Relaxed structures: Ba5Ag2Sn

One point defect at a time was put into Ba5Ag2Sn: Sn vacancy; Ba vacancy (site 1 of 3). The perfect cell has 32 atoms. Its lattice was held, and the atoms relaxed.

Ba5Ag2Sn (Fmmm), relaxed in PBEsol (our DFT code):
{"group": "Fmmm", "cell": {"a": 12.556, "b": 12.571, "c": 15.579}, "sites": [["Ag", "8g", 0.115, 0, 0.5], ["Ag", "8h", 0, 0.1148, 0], ["Ba", "8e", 0.25, 0.25, 0], ["Ba", "16m", 0, 0.1715, 0.3555], ["Ba", "16n", 0.1717, 0, 0.1444], ["Sn", "8f", 0.25, 0.25, 0.25]]}

A neutral Sn vacancy in Ba5Ag2Sn (Fmmm), 32-atom cell, relaxed in PBEsol (our DFT code):
{"group": "C222", "cell": {"a": 12.571, "b": 15.579, "c": 12.556}, "sites": [["Ag", "4k", 0.25, 0.25, 0.1327], ["Ag", "4k", 0.25, 0.25, 0.3665], ["Ag", "8l", 0.1334, 0.2462, 0.7467], ["Ba", "4g", 0, 0.2405, 0], ["Ba", "4h", 0, 0.2292, 0.5], ["Ba", "8l", 0.0746, 0.3889, 0.2449], ["Ba", "8l", 0.0859, 0.102, 0.2487], ["Ba", "8l", 0.2463, 0.3945, 0.9182], ["Ba", "8l", 0.2475, 0.3917, 0.5784], ["Sn", "2a", 0, 0, 0], ["Sn", "2b", 0, 0.5, 0], ["Sn", "2d", 0, 0, 0.5]]}

A neutral Sn vacancy in Ba5Ag2Sn (Fmmm), 32-atom cell, relaxed in r2SCAN (VASP):
{"group": "C222", "cell": {"a": 12.804, "b": 16.026, "c": 12.805}, "sites": [["Ag", "4k", 0.25, 0.25, 0.1333], ["Ag", "4k", 0.25, 0.25, 0.3632], ["Ag", "8l", 0.1355, 0.2457, 0.746], ["Ba", "4g", 0, 0.2372, 0], ["Ba", "4h", 0, 0.2284, 0.5], ["Ba", "8l", 0.0711, 0.3882, 0.2427], ["Ba", "8l", 0.0858, 0.101, 0.249], ["Ba", "8l", 0.2453, 0.3947, 0.9185], ["Ba", "8l", 0.248, 0.3916, 0.575], ["Sn", "2a", 0, 0, 0], ["Sn", "2b", 0, 0.5, 0], ["Sn", "2d", 0, 0, 0.5]]}

A neutral Ba vacancy (site 1 of 3) in Ba5Ag2Sn (Fmmm), 32-atom cell, relaxed in PBEsol (our DFT code):
{"group": "C2/m", "cell": {"a": 12.571, "b": 15.579, "c": 12.556, "beta": 90.0}, "sites": [["Ag", "4i", 0.1321, 0.5, 0.7519], ["Ag", "4i", 0.1424, 0, 0.2597], ["Ag", "4i", 0.2419, 0.5, 0.1458], ["Ag", "4i", 0.2466, 0, 0.6285], ["Ba", "2b", 0, 0.5, 0], ["Ba", "2c", 0, 0, 0.5], ["Ba", "2d", 0, 0.5, 0.5], ["Ba", "8j", 0.0687, 0.1377, 0.7669], ["Ba", "8j", 0.0797, 0.3556, 0.2541], ["Ba", "8j", 0.2308, 0.1361, 0.0667], ["Ba", "8j", 0.2478, 0.3535, 0.5817], ["Sn", "4g", 0, 0.2655, 0], ["Sn", "4h", 0, 0.2467, 0.5]]}

A neutral Ba vacancy (site 1 of 3) in Ba5Ag2Sn (Fmmm), 32-atom cell, relaxed in r2SCAN (VASP):
{"group": "C2/m", "cell": {"a": 12.804, "b": 16.026, "c": 12.805, "beta": 90.0}, "sites": [["Ag", "4i", 0.1338, 0.5, 0.7512], ["Ag", "4i", 0.1455, 0, 0.2593], ["Ag", "4i", 0.2427, 0.5, 0.1492], ["Ag", "4i", 0.2466, 0, 0.6301], ["Ba", "2b", 0, 0.5, 0], ["Ba", "2c", 0, 0, 0.5], ["Ba", "2d", 0, 0.5, 0.5], ["Ba", "8j", 0.0651, 0.1375, 0.767], ["Ba", "8j", 0.0768, 0.3556, 0.2533], ["Ba", "8j", 0.2309, 0.136, 0.0631], ["Ba", "8j", 0.2485, 0.3536, 0.579], ["Sn", "4g", 0, 0.2662, 0], ["Sn", "4h", 0, 0.2477, 0.5]]}
